BaCaTiNbO6 (P4mm)

This crystal was built from Sr2TiRuO6 (P4/mmm; itself made from SrRuO3 by substitution) by replacing Sr by Ba, then replacing Ru by Nb, then replacing 50% of the Ba by Ca in an ordered pattern.

How was it computed?
We optimised the atoms and lattice with plane-wave PBE in VASP, keeping the symmetry. For comparison we relaxed it with the machine-learned potential MACE-MPA-0.

Computing times, on virtual CPUs of a shared server
Method | k-points | One run
PBE (VASP) | 8×8×4 | 2 min on 2 CPUs
r2SCAN (VASP) | 8×8×4 | 4.2 min on 2 CPUs
MACE-MPA-0 | n/a | under 1 s on 1 CPU
One run is the wall time to compute the 10-atom cell from scratch, at fixed geometry with those k-points, plus any analysis of its bands, orbitals and charges, which differs between methods.

The density of states is a broadened average over interpolated bands, and can be 20% or more from the value at the Fermi level itself.

Where are the atoms?
{"space_group": "P4mm (No. 99)", "abc_angstrom": [4.025, 4.025, 8.047], "angles": [90, 90, 90], "sites": [["O", "2c", 0, 0.5, 0.9835], ["O", "1a", 0, 0, 0.7493], ["O", "2c", 0, 0.5, 0.5059], ["O", "1a", 0, 0, 0.2469], ["Ti", "1a", 0, 0, 0.9918], ["Ca", "1b", 0.5, 0.5, 0.784], ["Ba", "1b", 0.5, 0.5, 0.2432], ["Nb", "1a", 0, 0, 0.5059]]}

What does the calculation predict?
Formation energy (eV/atom): PBE gives −2.972, MACE-MPA-0 gives −3.055
Volume per atom (Å³): PBE gives 13.03, MACE-MPA-0 gives 13.19
Density of states within 0.4 eV of E_F (states/eV per atom): PBE gives 0.21

It has no band gap in PBE, and the states at the Fermi level are mainly Ti d and Nb d.

What is known of its stability?
At 0 K, MACE-MPA-0 finds it unstable, with imaginary vibration at the zone centre (down to 62i cm⁻¹).